Hexagonal YZrCu2Ge2 from first principles

YZrCu2Ge2 was built from YZrCu2Ga2 (P-6m2) by replacing Ga by Ge.

Method
The geometry is from r2SCAN (500 eV cutoff) under symmetry constraints. Values from the hybrid HSE06, PBEsol and the machine-learned potential PET-MAD-S 1.6 follow a separate relaxation.

Computing times, on virtual CPUs of a shared AMD EPYC server
Method | k-points | One run
r2SCAN | 10×10×6 | 52 s on 1 CPU
PBEsol | 10×10×6 | 32 s on 1 CPU
r2SCAN+SOC | 10×10×6 | 1.8 min on 1 CPU
HSE06 | 8×8×5 | 67 s on 4 CPUs
PET-MAD-S 1.6 | n/a | under 1 s on 1 CPU
One run is the wall time to compute the 6-atom cell from scratch, at fixed geometry with those k-points, plus any analysis of its bands, orbitals and charges, which differs between methods.

HSE06 tends to make a metal's bands too wide and its moments too large, so a GGA is often nearer to measurement. The density of states is a broadened average over interpolated bands, and can be 20% or more from the value at the Fermi level itself.

Structure
The crystal is hexagonal (P-6m2). Its primitive cell in fractional coordinates:
a, b, c = 4.091, 4.091, 7.378 Å; α, β, γ = 90°, 90°, 120°
Cu 0.3333 0.6667 0.3081
Cu 0.3333 0.6667 0.6919
Ge 0.6667 0.3333 0.2539
Ge 0.6667 0.3333 0.7461
Y 0 0 0
Zr 0 0 0.5

Properties
Property | Method and value
Formation energy (eV/atom) | r2SCAN gives −0.679, HSE06 gives −0.678, PBEsol gives −0.677, PET-MAD-S 1.6 gives −0.692
Volume per atom (Å³) | r2SCAN gives 17.82, HSE06 gives 17.79, PBEsol gives 17.17, PET-MAD-S 1.6 gives 17.94
Bulk modulus (GPa) | HSE06 gives 102, PBEsol gives 115, PET-MAD-S 1.6 gives 114
Density of states at E_F (states/eV per atom) | r2SCAN gives 0.40, HSE06 gives 0.29, PBEsol gives 0.34
Shear modulus (GPa) | PBEsol gives 70, PET-MAD-S 1.6 gives 59
Debye temperature from elasticity (K) | PBEsol gives 397, PET-MAD-S 1.6 gives 368

It has no band gap in r2SCAN, and the states at the Fermi level are mainly Zr d, Ge p and Y d. It has none in HSE06 either.

Stability
At 0 K, r2SCAN finds no imaginary vibration at the zone centre.